Crystal record: FeCoB (Cm)

This crystal was derived from FeNiB (Cm; itself made from Fe2B by substitution) by replacing Ni by Co.

Method
The geometry is from PBE (VASP, 520 eV cutoff) under symmetry constraints. Values from the machine-learned potential MACE-MPA-0 follow a separate relaxation.

Computing times, on virtual CPUs of a shared server
Method | k-points | One run
PBE (VASP) | 8×8×4 | 2.3 min on 12 CPUs
MACE-MPA-0 | n/a | under 1 s on 1 CPU
One run is the wall time to compute the 12-atom cell from scratch, at fixed geometry with those k-points, plus any analysis of its bands, orbitals and charges, which differs between methods.

Bulk FeCoB was computed with parallel spins. At its relaxed geometry under PBE, one antiparallel start ends about 110 meV per magnetic atom higher, and no other order was tried.

Structure
data_FeCoB
_symmetry_space_group_name_H-M 'Cm'
_symmetry_Int_Tables_number 8
_cell_length_a 7.151
_cell_length_b 4.202
_cell_length_c 7.078
_cell_angle_alpha 90
_cell_angle_beta 90.11
_cell_angle_gamma 90
loop_
_atom_site_label
_atom_site_fract_x
_atom_site_fract_y
_atom_site_fract_z
B1 0.0008 0.256 0.0023
B2 0.0004 0.2571 0.4989
Fe1 0.7531 0 0.415
Fe2 0.7521 0 0.0858
Fe3 0.2487 0 0.9142
Fe4 0.915 0 0.7508
Co1 0.0829 0 0.2507
Co2 0.4155 0 0.2496
Co3 0.5829 0 0.7492
Co4 0.2472 0 0.5823

Properties
Property | Method and value
Formation energy (eV/atom) | PBE gives −0.284, MACE-MPA-0 gives −0.290
Spin moment per atom (μB) | PBE gives 1.01
Volume per atom (Å³) | PBE gives 8.86, MACE-MPA-0 gives 8.83
Bulk modulus (GPa) | MACE-MPA-0 gives 234

It has no band gap in PBE, and the states at the Fermi level are mainly Co d and Fe d. Local-orbital PBE in the program CP2K has no result, as it didn't converge within the allowed steps.

Stability
At 0 K, MACE-MPA-0 finds no imaginary vibration in a supercell of 48 atoms.